Relaxed structures: Ga2BN3

Films of Ga2BN3 with (100) faces were cut to different thicknesses. Each has the bulk's composition, and bare surfaces. Indices refer to the conventional cell of the ordered crystal (Imm2). The in-plane lattice was held at the bulk's, and all atoms relaxed.

Ga2BN3 (Imm2), relaxed in LDA (GPAW):
{"group": "Imm2", "cell": {"a": 2.945, "b": 8.886, "c": 4.279}, "sites": [["B", "2a", 0, 0, 0.9857], ["Ga", "4d", 0, 0.3385, 0.9988], ["N", "2b", 0, 0.5, 0.6896], ["N", "4d", 0, 0.1443, 0.7885]]}

The (100) surface of Ga2BN3 (Imm2), 4.4 Å film, relaxed in r2SCAN (VASP):
18
Lattice="8.8885 0 0 0 4.2751 0 0 0 15.9455" pbc="T T F"
N 3.192 1.297 6.452
N 5.697 1.297 6.452
N 0 0.906 6.575
Ga 1.5 2.007 6.596
Ga 7.389 2.007 6.596
B 4.444 1.933 6.796
B 0 0.049 7.973
Ga 3.002 0.027 7.973
Ga 5.887 0.027 7.973
N 4.444 3.006 7.973
N 1.302 3.428 7.973
N 7.586 3.428 7.973
B 4.444 1.933 9.15
Ga 1.5 2.007 9.35
Ga 7.389 2.007 9.35
N 0 0.906 9.371
N 3.192 1.297 9.494
N 5.697 1.297 9.494

The (100) surface of Ga2BN3 (Imm2), 4.4 Å film, relaxed in PBEsol (VASP):
18
Lattice="8.8738 0 0 0 4.2663 0 0 0 15.9455" pbc="T T F"
N 3.186 1.293 6.449
N 5.688 1.293 6.449
N 0 0.898 6.576
Ga 1.497 1.998 6.604
Ga 7.377 1.998 6.604
B 4.437 1.933 6.802
Ga 2.995 0.03 7.973
Ga 5.879 0.03 7.973
B 0 0.055 7.973
N 4.437 3.004 7.973
N 1.297 3.426 7.973
N 7.577 3.426 7.973
B 4.437 1.933 9.144
Ga 1.497 1.998 9.342
Ga 7.377 1.998 9.342
N 0 0.898 9.369
N 3.186 1.293 9.497
N 5.688 1.293 9.497

The (100) surface of Ga2BN3 (Imm2), 5.9 Å film, relaxed in r2SCAN (VASP):
24
Lattice="8.8885 0 0 0 4.2751 0 0 0 17.4182" pbc="T T F"
N 3.204 1.319 6.493
N 5.684 1.319 6.493
N 0 0.89 6.598
Ga 1.498 1.979 6.632
Ga 7.39 1.979 6.632
B 4.444 1.965 6.903
Ga 3 0.014 7.883
Ga 5.888 0.014 7.883
N 1.3 3.387 7.906
N 7.589 3.387 7.906
B 0 4.247 7.851
N 4.444 3.013 8.015
N 0 0.875 9.403
N 3.144 1.25 9.512
N 5.744 1.25 9.512
Ga 1.444 2.151 9.535
Ga 7.444 2.151 9.535
B 4.444 2.11 9.567
B 0 4.102 10.515
N 4.444 3.027 10.82
Ga 2.946 4.116 10.786
Ga 5.942 4.116 10.786
N 1.24 3.457 10.926
N 7.649 3.457 10.926

The (100) surface of Ga2BN3 (Imm2), 5.9 Å film, relaxed in PBEsol (VASP):
24
Lattice="8.8738 0 0 0 4.2663 0 0 0 17.4182" pbc="T T F"
N 3.198 1.312 6.499
N 5.676 1.312 6.499
N 0 0.887 6.602
Ga 1.494 1.974 6.645
Ga 7.379 1.974 6.645
B 4.437 1.955 6.916
Ga 2.994 0.013 7.893
Ga 5.88 0.013 7.893
N 1.296 3.386 7.908
N 7.578 3.386 7.908
B 0 4.254 7.872
N 4.437 3 8.034
N 0 0.867 9.385
N 3.141 1.253 9.51
N 5.733 1.253 9.51
Ga 1.443 2.146 9.525
B 4.437 2.121 9.547
Ga 7.431 2.146 9.525
B 0 4.088 10.502
N 4.437 3.02 10.817
Ga 2.943 4.107 10.774
Ga 5.931 4.107 10.774
N 1.239 3.445 10.919
N 7.635 3.445 10.919

The (100) surface of Ga2BN3 (Imm2), 7.4 Å film, relaxed in r2SCAN (VASP):
30
Lattice="8.8885 0 0 0 4.2751 0 0 0 18.891" pbc="T T F"
N 3.201 1.312 6.468
N 5.687 1.312 6.468
N 0 0.897 6.649
Ga 1.499 1.982 6.622
Ga 7.39 1.982 6.622
B 4.444 1.942 6.88
Ga 3.006 0.01 7.894
Ga 5.882 0.01 7.894
N 1.304 3.395 7.921
N 7.585 3.395 7.921
B 0 0.002 7.959
N 4.444 2.983 8.033
N 0 0.847 9.445
N 3.149 1.202 9.445
N 5.74 1.202 9.445
B 4.444 2.078 9.445
Ga 1.452 2.162 9.445
Ga 7.437 2.162 9.445
B 0 0.002 10.932
N 4.444 2.983 10.858
Ga 3.006 0.01 10.997
Ga 5.882 0.01 10.997
N 1.304 3.395 10.97
N 7.585 3.395 10.97
B 4.444 1.942 12.011
N 0 0.897 12.242
Ga 1.499 1.982 12.269
Ga 7.39 1.982 12.269
N 3.201 1.312 12.423
N 5.687 1.312 12.423

The (100) surface of Ga2BN3 (Imm2), 7.4 Å film, relaxed in PBEsol (VASP):
30
Lattice="8.8738 0 0 0 4.2663 0 0 0 18.891" pbc="T T F"
N 3.195 1.306 6.47
N 5.679 1.306 6.47
Ga 1.496 1.974 6.641
Ga 7.377 1.974 6.641
N 0 0.892 6.662
B 4.437 1.938 6.89
Ga 3.001 0.01 7.899
Ga 5.872 0.01 7.899
N 1.3 3.392 7.927
N 7.574 3.392 7.927
B 0 0.008 7.972
N 4.437 2.976 8.041
N 0 0.839 9.445
N 3.147 1.203 9.445
N 5.727 1.203 9.445
B 4.437 2.082 9.445
Ga 1.452 2.156 9.445
Ga 7.422 2.156 9.445
N 4.437 2.976 10.85
B 0 0.008 10.919
Ga 3.001 0.01 10.992
Ga 5.872 0.01 10.992
N 1.3 3.392 10.963
N 7.574 3.392 10.963
B 4.437 1.938 12.001
N 0 0.892 12.229
Ga 1.496 1.974 12.25
Ga 7.377 1.974 12.25
N 3.195 1.306 12.421
N 5.679 1.306 12.421

The (100) surface of Ga2BN3 (Imm2), 8.8 Å film, relaxed in r2SCAN (VASP):
36
Lattice="8.8885 0 0 0 4.2751 0 0 0 20.3637" pbc="T T F"
N 3.205 1.32 6.477
N 5.684 1.32 6.477
Ga 1.5 1.98 6.617
Ga 7.389 1.98 6.617
N 0 0.896 6.653
B 4.444 1.953 6.9
Ga 3.007 0.009 7.885
Ga 5.881 0.009 7.885
N 1.305 3.388 7.907
N 7.584 3.388 7.907
B 0 4.256 7.936
N 4.444 2.994 8.047
N 3.148 1.214 9.448
N 5.74 1.214 9.448
Ga 1.447 2.146 9.444
Ga 7.441 2.146 9.444
N 0 0.832 9.462
B 4.444 2.087 9.519
B 0 4.225 10.845
Ga 2.997 0.008 10.92
Ga 5.891 0.008 10.92
N 4.444 2.97 10.902
N 1.296 3.351 10.915
N 7.593 3.351 10.915
N 0 0.856 12.317
B 4.444 2.119 12.427
N 3.14 1.251 12.457
N 5.749 1.251 12.457
Ga 1.437 2.147 12.479
Ga 7.452 2.147 12.479
B 0 4.091 13.464
N 4.444 3.033 13.711
Ga 2.945 4.117 13.747
Ga 5.944 4.117 13.747
N 1.239 3.457 13.887
N 7.649 3.457 13.887

The (100) surface of Ga2BN3 (Imm2), 8.8 Å film, relaxed in PBEsol (VASP):
36
Lattice="8.8738 0 0 0 4.2663 0 0 0 20.3637" pbc="T T F"
N 3.199 1.313 6.485
N 5.675 1.313 6.485
Ga 1.497 1.972 6.639
Ga 7.377 1.972 6.639
N 0 0.892 6.669
B 4.437 1.947 6.917
Ga 3.002 0.008 7.896
Ga 5.872 0.008 7.896
N 1.301 3.386 7.916
N 7.573 3.386 7.916
B 0 4.257 7.957
N 4.437 2.984 8.065
Ga 1.445 2.14 9.445
Ga 7.428 2.14 9.445
N 0 0.826 9.461
N 3.145 1.213 9.452
N 5.729 1.213 9.452
B 4.437 2.09 9.517
B 0 4.223 10.846
Ga 2.992 0.007 10.918
Ga 5.882 0.007 10.918
N 4.437 2.959 10.902
N 1.292 3.346 10.912
N 7.582 3.346 10.912
N 0 0.85 12.299
N 3.136 1.253 12.448
N 5.738 1.253 12.448
B 4.437 2.124 12.407
Ga 1.435 2.142 12.467
Ga 7.439 2.142 12.467
B 0 4.08 13.447
N 4.437 3.025 13.695
Ga 2.94 4.106 13.725
Ga 5.934 4.106 13.725
N 1.238 3.447 13.878
N 7.635 3.447 13.878

The (100) surface of Ga2BN3 (Imm2), 8.8 Å film, relaxed in LDA (GPAW):
36
Lattice="8.8863 0 0 0 4.2788 0 0 0 20.3637" pbc="T T F"
N 3.221 1.326 6.482
N 5.666 1.326 6.482
Ga 1.495 1.992 6.635
Ga 7.391 1.992 6.635
N 0 0.868 6.687
B 4.443 1.958 6.922
Ga 3.009 0.009 7.895
Ga 5.877 0.009 7.895
N 1.288 3.406 7.928
N 7.598 3.406 7.928
B 0 4.269 7.975
N 4.443 2.973 8.072
N 3.164 1.224 9.447
N 5.722 1.224 9.447
Ga 1.445 2.14 9.446
Ga 7.441 2.14 9.446
N 0 0.808 9.466
B 4.443 2.092 9.515
B 0 4.232 10.849
Ga 2.998 0 10.918
Ga 5.888 0 10.918
N 4.443 2.947 10.898
N 1.279 3.363 10.916
N 7.607 3.363 10.916
N 0 0.834 12.291
N 3.155 1.267 12.435
N 5.732 1.267 12.435
B 4.443 2.129 12.388
Ga 1.434 2.148 12.469
Ga 7.452 2.148 12.469
B 0 4.097 13.442
N 4.443 3.007 13.677
Ga 2.948 4.132 13.729
Ga 5.938 4.132 13.729
N 1.223 3.465 13.882
N 7.664 3.465 13.882
